Relaxed structures: RbK3Na2As2

One point defect at a time was put into RbK3Na2As2: Na vacancy (site 1 of 2); Na vacancy (site 2 of 2); Na-on-K antisite (next to 4 As, 4 K and 3 Na). The perfect cell has 32 atoms. Its lattice was held, and the atoms relaxed.

A neutral Na vacancy (site 1 of 2) in RbK3Na2As2 (P3m1), 32-atom cell, spin-polarized, relaxed in r2SCAN (our DFT code):
{"group": "P3m1", "cell": {"a": 10.696, "c": 10.729}, "sites": [["As", "1b", "1/3", "2/3", 0.3403], ["As", "1c", "2/3", "1/3", 0.8344], ["As", "3d", 0.1751, 0.3502, 0.8278], ["As", "3d", 0.3308, 0.1654, 0.3409], ["K", "1b", "1/3", "2/3", 0.6674], ["K", "1c", "2/3", "1/3", 0.1687], ["K", "1c", "2/3", "1/3", 0.5123], ["K", "3d", 0.1696, 0.3392, 0.1805], ["K", "3d", 0.17, 0.3401, 0.4989], ["K", "3d", 0.3041, 0.1521, 0.6749], ["Na", "1a", 0, 0, 0.3424], ["Na", "3d", 0.5036, 0.0072, 0.3425], ["Na", "3d", 0.5043, 0.0086, 0.8255], ["Rb", "1b", "1/3", "2/3", 0.003], ["Rb", "3d", 0.3091, 0.1546, 0.9949]]}

A neutral Na vacancy (site 1 of 2) in RbK3Na2As2 (P3m1), 32-atom cell, spin-polarized, relaxed in PBEsol (VASP):
{"group": "P3m1", "cell": {"a": 10.654, "c": 10.63}, "sites": [["As", "1a", 0, 0, 0.1639], ["As", "1b", "1/3", "2/3", 0.6602], ["As", "3d", 0.0159, 0.508, 0.1714], ["As", "3d", 0.3361, 0.168, 0.6593], ["K", "1a", 0, 0, 0.4855], ["K", "1a", 0, 0, 0.8319], ["K", "1b", "1/3", "2/3", 0.332], ["K", "3d", 0.0065, 0.5032, 0.8205], ["K", "3d", 0.0079, 0.5039, 0.5008], ["K", "3d", 0.365, 0.1825, 0.3259], ["Na", "1c", "2/3", "1/3", 0.6578], ["Na", "3d", 0.1625, 0.325, 0.1747], ["Na", "3d", 0.1629, 0.3258, 0.6575], ["Rb", "1b", "1/3", "2/3", 0.9981], ["Rb", "3d", 0.3577, 0.1788, 0.0048]]}

A neutral Na vacancy (site 1 of 2) in RbK3Na2As2 (P3m1), 32-atom cell, spin-polarized, relaxed in r2SCAN+rVV10 (our DFT code):
{"group": "P3m1", "cell": {"a": 10.639, "c": 10.619}, "sites": [["As", "1b", "1/3", "2/3", 0.8347], ["As", "1c", "2/3", "1/3", 0.3403], ["As", "3d", 0.1655, 0.3309, 0.3408], ["As", "3d", 0.3498, 0.1749, 0.8286], ["K", "1b", "1/3", "2/3", 0.1681], ["K", "1b", "1/3", "2/3", 0.512], ["K", "1c", "2/3", "1/3", 0.667], ["K", "3d", 0.1522, 0.3043, 0.6748], ["K", "3d", 0.3391, 0.1695, 0.1787], ["K", "3d", 0.3397, 0.1698, 0.4992], ["Na", "1a", 0, 0, 0.3421], ["Na", "3d", 0.0067, 0.5034, 0.3423], ["Na", "3d", 0.0085, 0.5043, 0.8258], ["Rb", "1c", "2/3", "1/3", 0.0038], ["Rb", "3d", 0.1547, 0.3094, 0.9958]]}

A neutral Na vacancy (site 2 of 2) in RbK3Na2As2 (P3m1), 32-atom cell, spin-polarized, relaxed in r2SCAN (our DFT code):
{"group": "P3m1", "cell": {"a": 10.696, "c": 10.729}, "sites": [["As", "1b", "1/3", "2/3", 0.3398], ["As", "1c", "2/3", "1/3", 0.83], ["As", "3d", 0.1654, 0.3309, 0.8277], ["As", "3d", 0.35, 0.175, 0.3408], ["K", "1b", "1/3", "2/3", 0.6605], ["K", "1c", "2/3", "1/3", 0.1745], ["K", "1c", "2/3", "1/3", 0.5042], ["K", "3d", 0.1526, 0.3052, 0.4979], ["K", "3d", 0.1543, 0.3086, 0.1839], ["K", "3d", 0.3399, 0.1699, 0.6729], ["Na", "1a", 0, 0, 0.8256], ["Na", "3d", 0.0065, 0.5032, 0.8254], ["Na", "3d", 0.0082, 0.5041, 0.3434], ["Rb", "1b", "1/3", "2/3", 0.0057], ["Rb", "3d", 0.3377, 0.1688, 0.998]]}

A neutral Na vacancy (site 2 of 2) in RbK3Na2As2 (P3m1), 32-atom cell, spin-polarized, relaxed in PBEsol (VASP):
{"group": "P3m1", "cell": {"a": 10.654, "c": 10.63}, "sites": [["As", "1a", 0, 0, 0.1695], ["As", "1b", "1/3", "2/3", 0.6605], ["As", "3d", 0.3176, 0.1588, 0.6596], ["As", "3d", 0.5014, 0.0027, 0.171], ["K", "1a", 0, 0, 0.4967], ["K", "1a", 0, 0, 0.8246], ["K", "1b", "1/3", "2/3", 0.341], ["K", "3d", 0.3258, 0.1629, 0.3278], ["K", "3d", 0.5134, 0.0267, 0.8171], ["K", "3d", 0.5149, 0.0298, 0.5015], ["Na", "1c", "2/3", "1/3", 0.1737], ["Na", "3d", 0.1704, 0.3407, 0.1745], ["Na", "3d", 0.1708, 0.3416, 0.6568], ["Rb", "1b", "1/3", "2/3", 0.993], ["Rb", "3d", 0.3277, 0.1639, 0.0021]]}

A neutral Na vacancy (site 2 of 2) in RbK3Na2As2 (P3m1), 32-atom cell, spin-polarized, relaxed in r2SCAN+rVV10 (our DFT code):
{"group": "P3m1", "cell": {"a": 10.639, "c": 10.619}, "sites": [["As", "1b", "1/3", "2/3", 0.8305], ["As", "1c", "2/3", "1/3", 0.3399], ["As", "3d", 0.1748, 0.3497, 0.3406], ["As", "3d", 0.3309, 0.1655, 0.8285], ["K", "1b", "1/3", "2/3", 0.1729], ["K", "1b", "1/3", "2/3", 0.5047], ["K", "1c", "2/3", "1/3", 0.661], ["K", "3d", 0.1697, 0.3394, 0.6725], ["K", "3d", 0.3054, 0.1527, 0.4978], ["K", "3d", 0.3089, 0.1545, 0.1821], ["Na", "1a", 0, 0, 0.8263], ["Na", "3d", 0.503, 0.0061, 0.8258], ["Na", "3d", 0.5041, 0.0082, 0.3433], ["Rb", "1c", "2/3", "1/3", 0.006], ["Rb", "3d", 0.1688, 0.3376, 0.9989]]}

A neutral Na-on-K antisite (next to 4 As, 4 K and 3 Na) in RbK3Na2As2 (P3m1), 32-atom cell, relaxed in r2SCAN (our DFT code):
{"group": "P3m1", "cell": {"a": 10.696, "c": 10.729}, "sites": [["As", "1a", 0, 0, 0.8095], ["As", "1c", "2/3", "1/3", 0.344], ["As", "3d", 0.1649, 0.3297, 0.3426], ["As", "3d", 0.5001, 0.0001, 0.8297], ["K", "1a", 0, 0, 0.1875], ["K", "1c", "2/3", "1/3", 0.6716], ["K", "3d", 0.1658, 0.3315, 0.6662], ["K", "3d", 0.5005, 0.0011, 0.5038], ["K", "3d", 0.5011, 0.0023, 0.1794], ["Na", "1a", 0, 0, 0.5038], ["Na", "1b", "1/3", "2/3", 0.3453], ["Na", "1b", "1/3", "2/3", 0.8257], ["Na", "3d", 0.3294, 0.1647, 0.3498], ["Na", "3d", 0.3336, 0.1668, 0.8199], ["Rb", "1c", "2/3", "1/3", 0.0001], ["Rb", "3d", 0.1648, 0.3295, 0.9968]]}

A neutral Na-on-K antisite (next to 4 As, 4 K and 3 Na) in RbK3Na2As2 (P3m1), 32-atom cell, relaxed in PBEsol (VASP):
{"group": "P3m1", "cell": {"a": 10.654, "c": 10.63}, "sites": [["As", "1b", "1/3", "2/3", 0.1884], ["As", "1c", "2/3", "1/3", 0.6564], ["As", "3d", 0.1683, 0.3365, 0.6582], ["As", "3d", 0.3335, 0.1668, 0.1696], ["K", "1b", "1/3", "2/3", 0.8132], ["K", "1c", "2/3", "1/3", 0.3296], ["K", "3d", 0.1683, 0.3366, 0.3344], ["K", "3d", 0.3337, 0.1668, 0.4957], ["K", "3d", 0.3363, 0.1682, 0.8211], ["Na", "1a", 0, 0, 0.1755], ["Na", "1a", 0, 0, 0.6558], ["Na", "1b", "1/3", "2/3", 0.4954], ["Na", "3d", 0.0041, 0.502, 0.6496], ["Na", "3d", 0.5002, 0.0004, 0.1793], ["Rb", "1c", "2/3", "1/3", 0.0006], ["Rb", "3d", 0.168, 0.336, 0.0031]]}

A neutral Na-on-K antisite (next to 4 As, 4 K and 3 Na) in RbK3Na2As2 (P3m1), 32-atom cell, relaxed in r2SCAN+rVV10 (our DFT code):
{"group": "P3m1", "cell": {"a": 10.639, "c": 10.619}, "sites": [["As", "1b", "1/3", "2/3", 0.8115], ["As", "1c", "2/3", "1/3", 0.3438], ["As", "3d", 0.1685, 0.3371, 0.3423], ["As", "3d", 0.3334, 0.1667, 0.8305], ["K", "1b", "1/3", "2/3", 0.1836], ["K", "1c", "2/3", "1/3", 0.6715], ["K", "3d", 0.1675, 0.3351, 0.6665], ["K", "3d", 0.3343, 0.1671, 0.5039], ["K", "3d", 0.3355, 0.1678, 0.1778], ["Na", "1a", 0, 0, 0.3449], ["Na", "1a", 0, 0, 0.8263], ["Na", "1b", "1/3", "2/3", 0.5025], ["Na", "3d", 0.0038, 0.5019, 0.3493], ["Na", "3d", 0.5001, 0.0002, 0.8208], ["Rb", "1c", "2/3", "1/3", 0.0011], ["Rb", "3d", 0.1684, 0.3368, 0.9979]]}
